Relaxed structures: WMoO6

Biaxial strain was applied to WMoO6 in the (001) plane. Positive strain is tensile. Indices refer to the conventional cell of the ordered crystal (Cmcm). The atoms and the rest of the lattice relaxed, so that the only stress is the imposed one.

WMoO6 (Cmcm), -1.5% biaxial strain in the (001) plane, relaxed in PBEsol (GPAW) (doubtful):
{"group": "Cmcm", "cell": {"a": 7.398, "b": 7.824, "c": 7.51}, "sites": [["Mo", "4c", 0, 0.2846, 0.75], ["O", "4c", 0, 0.0053, 0.75], ["O", "4c", 0, 0.4961, 0.25], ["O", "8f", 0, 0.2524, 0.0015], ["O", "8g", 0.2474, 0.2481, 0.75], ["W", "4c", 0, 0.2166, 0.25]]}

WMoO6 (Cmcm), -3% biaxial strain in the (001) plane, relaxed in PBEsol (GPAW) (doubtful):
{"group": "Cmcm", "cell": {"a": 7.285, "b": 7.705, "c": 7.55}, "sites": [["Mo", "4c", 0, 0.2796, 0.75], ["O", "4c", 0, 0.0037, 0.75], ["O", "4c", 0, 0.498, 0.25], ["O", "8f", 0, 0.2525, 0.0016], ["O", "8g", 0.2473, 0.2374, 0.75], ["W", "4c", 0, 0.2214, 0.25]]}

WMoO6 (Cmcm), -4.5% biaxial strain in the (001) plane, relaxed in PBEsol (GPAW) (doubtful):
{"group": "Cmcm", "cell": {"a": 7.173, "b": 7.586, "c": 7.587}, "sites": [["Mo", "4c", 0, 0.2744, 0.75], ["O", "4c", 0, 0.0016, 0.75], ["O", "4c", 0, 0.4995, 0.75], ["O", "8f", 0, 0.2527, 0.0017], ["O", "8g", 0.2473, 0.2255, 0.75], ["W", "4c", 0, 0.2264, 0.25]]}

WMoO6 (Cmcm), -4.5% biaxial strain in the (001) plane, other dimensions held, relaxed in PBEsol (GPAW) (doubtful):
{"group": "Cmcm", "cell": {"a": 7.173, "b": 7.586, "c": 7.469}, "sites": [["Mo", "4c", 0, 0.2798, 0.75], ["O", "4c", 0, 0.0064, 0.75], ["O", "4c", 0, 0.4955, 0.25], ["O", "8f", 0, 0.2525, 0.0008], ["O", "8g", 0.2477, 0.2313, 0.75], ["W", "4c", 0, 0.2211, 0.25]]}
